CuSnBi2 (I-42d)

This crystal was derived from ZnSnBi2 (I-42d) by replacing Zn by Cu.

Method
VASP relaxed the cell in r2SCAN, with PBE PAW potentials (Cu, Sn_d, Bi_d), a 500 eV cutoff, Gaussian smearing of 0.1 eV. A copy was also relaxed with the machine-learned potential PET-OMAD-S.

Computing times, on virtual CPUs of a shared Intel Xeon server
Method | k-points | One run
r2SCAN (VASP) | 8×8×8 | not given
r2SCAN (GPAW) | 8×8×8 | 11 min on 8 CPUs
HSE06 (VASP) | 6×6×6 | not given
PET-OMAD-S | n/a | under 1 s on 1 CPU
One run is the wall time to compute the 8-atom cell from scratch, at fixed geometry with those k-points, plus any analysis of its bands, orbitals and charges, which differs between methods. HSE06 (VASP) takes its exact exchange from every second k-point along each axis.

The density of states is a broadened average over interpolated bands, and can be 20% or more from the value at the Fermi level itself.

Properties
Property | Method and value
Formation energy (eV/atom) | r2SCAN gives 0.200, PET-OMAD-S gives 0.244
Volume per atom (Å³) | r2SCAN gives 32.52, PET-OMAD-S gives 31.86
Bulk modulus (GPa) | PET-OMAD-S gives 45
Density of states at E_F (states/eV per atom) | r2SCAN gives 0.51

It has no band gap in r2SCAN, and the states at the Fermi level are mainly Bi p and Cu d. It has none in HSE06 either.

Stability
At 0 K, PET-OMAD-S finds no imaginary vibration in a supercell of 64 atoms. In r2SCAN it is unstable against its elements.

Structure
{"space_group": "I-42d (No. 122)", "abc_angstrom": [6.406, 6.406, 12.682], "angles": [90, 90, 90], "sites": [["Cu", "4a", 0, 0, 0], ["Sn", "4b", 0, 0, 0.5], ["Bi", "8d", 0.25, 0.2948, 0.375]]}